Relaxed structures: AuIn

The outermost plane of Au on both faces of a (110) film of AuIn was replaced by Ni, Cu or Ag. The film has 6 atoms in its cell. They relaxed, at the in-plane lattice that an earlier step gave it.

A (110) film of AuIn, about 8 Å thick, relaxed in PBEsol (GPAW):
6
Lattice="2.9218 0 0 0 5.2201 0 0 0 18.2042" pbc="T T F"
Au 1.461 0 6.489
In 0 2.61 6.481
In 0 0 9.102
Au 1.461 2.61 9.102
Au 1.461 0 11.715
In 0 2.61 11.723

A (110) film of AuIn, about 8 Å thick, with Ni for the outermost Au, relaxed in PBEsol (GPAW):
6
Lattice="2.9218 0 0 0 5.2201 0 0 0 18.2964" pbc="T T F"
In 0 2.61 6.599
Ni 1.461 0 7.013
In 0 0 9.148
Au 1.461 2.61 9.148
Ni 1.461 0 11.283
In 0 2.61 11.697

A (110) film of AuIn, about 8 Å thick, with Cu for the outermost Au, relaxed in PBEsol (GPAW):
6
Lattice="2.9218 0 0 0 5.2201 0 0 0 18.2964" pbc="T T F"
In 0 2.61 6.565
Cu 1.461 0 6.844
In 0 0 9.148
Au 1.461 2.61 9.148
Cu 1.461 0 11.452
In 0 2.61 11.732

A (110) film of AuIn, about 8 Å thick, with Ag for the outermost Au, relaxed in PBEsol (GPAW):
6
Lattice="2.9218 0 0 0 5.2201 0 0 0 18.2964" pbc="T T F"
Ag 1.461 0 6.533
In 0 2.61 6.53
In 0 0 9.148
Au 1.461 2.61 9.148
Ag 1.461 0 11.764
In 0 2.61 11.766
